Trigonal Ga8NAs4Sb3 from first principles

Ga8NAs4Sb3 was built from In8NAs4Sb3 (R3m; itself made from InAs by substitution) by replacing In by Ga.

How was it computed?
Structure relaxed by r2SCAN in the program VASP. Relaxed separately: PBEsol (VASP) and the machine-learned potential PET-OMat-S.

Computing times, on virtual CPUs of a shared Intel Xeon server
Method | k-points | One run
r2SCAN (VASP) | 9×9×9 | 9.9 min on 16 CPUs
PBEsol (VASP) | 9×9×9 | 4.5 min on 16 CPUs
PET-OMat-S | n/a | under 1 s on 1 CPU
One run is the wall time to compute the 16-atom cell from scratch, at fixed geometry with those k-points, plus any analysis of its bands, orbitals and charges, which differs between methods.

A machine-learned potential finds that this structure, once disturbed, distorts and gains at least 45 meV per atom. The density of states is a broadened average over interpolated bands, and can be 20% or more from the value at the Fermi level itself.

Where are the atoms?
data_Ga8NAs4Sb3
_symmetry_space_group_name_H-M 'R3m'
_symmetry_Int_Tables_number 160
_cell_length_a 4.054
_cell_length_b 4.054
_cell_length_c 79.552
_cell_angle_alpha 90
_cell_angle_beta 90
_cell_angle_gamma 120
loop_
_atom_site_label
_atom_site_fract_x
_atom_site_fract_y
_atom_site_fract_z
N1 0 0 0.3786
As1 0 0 0.2493
As2 0 0 0.8749
As3 0 0 0.1211
As4 0 0 0.7469
Ga1 0 0 0.6596
Ga2 0 0 0.28
Ga3 0 0 0.9058
Ga4 0 0 0.5314
Ga5 0 0 0.1516
Ga6 0 0 0.7775
Ga7 0 0 0.403
Ga8 0 0 0.0397
Sb1 0 0 0.006
Sb2 0 0 0.6265
Sb3 0 0 0.4982

What is known of its stability?
At 0 K, PET-OMat-S finds a vibration that is very soft or unstable.

What does the calculation predict?
Property | r2SCAN | PBEsol | PET-OMat-S
Formation energy (eV/atom) | −0.197 | −0.094 | −0.106
Volume per atom (Å³) | 23.59 | 23.43 | 24.62
Density of states within 0.4 eV of E_F (states/eV per atom) | 0.07 | 0.10 | n/a

It has no band gap in r2SCAN, and the states at the Fermi level are mainly Sb p and Ga p.